Computed properties of MoCr3O8 (Cmmm)

The starting structure is that of CrO2 (P4_2/mnm), with 1/4 of the Cr replaced by Mo in one ordered arrangement.

Method
Structure relaxed by PBE in the program Quantum ESPRESSO. Also run on that structure: r2SCAN (VASP). Relaxed separately: the machine-learned potential SevenNet-0.

Computing times, on virtual CPUs of a shared server
Method | k-points | One run
PBE (Quantum ESPRESSO) | 7×7×5 | 1.8 min on 8 CPUs
r2SCAN (VASP) | 7×7×5 | not given
HSE06 (VASP) | 4×4×3 | not given
SevenNet-0 | n/a | under 1 s on 1 CPU
One run is the wall time to compute the 12-atom cell from scratch, at fixed geometry with those k-points, plus any analysis of its bands, orbitals and charges, which differs between methods.

The density of states is a broadened average over interpolated bands, and can be 20% or more from the value at the Fermi level itself. Bulk MoCr3O8 was computed with parallel spins. At its relaxed geometry under PBE, one antiparallel start ends about 45 meV per magnetic atom higher, and no other order was tried.

Structure
The crystal is orthorhombic (Cmmm). Its primitive cell in extended XYZ format, in Å:
12
Lattice="3.1927 -3.2481 0 3.1927 3.2481 0 0 0 5.9235" pbc="T T T"
O 3.193 -1.967 4.476
O 1.947 0 0
O 3.193 1.967 4.476
O 4.438 0 0
O 3.193 -1.967 1.448
O 1.934 0 2.962
O 3.193 1.967 1.448
O 4.452 0 2.962
Cr 3.193 0 4.405
Cr 0 0 2.962
Cr 3.193 0 1.518
Mo 0 0 0

Properties
Formation energy (eV/atom): PBE gives −1.946
Spin moment per atom (μB): PBE gives 0.67, r2SCAN gives 0.67
Volume per atom (Å³): PBE gives 10.24, SevenNet-0 gives 10.65
Bulk modulus (GPa): SevenNet-0 gives 164
Density of states within 0.4 eV of E_F (states/eV per atom): PBE gives 0.35, r2SCAN gives 0.25

It has no band gap in PBE, and the states at the Fermi level are mainly Cr d, O p and Mo d.

Stability
At 0 K, SevenNet-0 finds no imaginary vibration in a supercell of 48 atoms.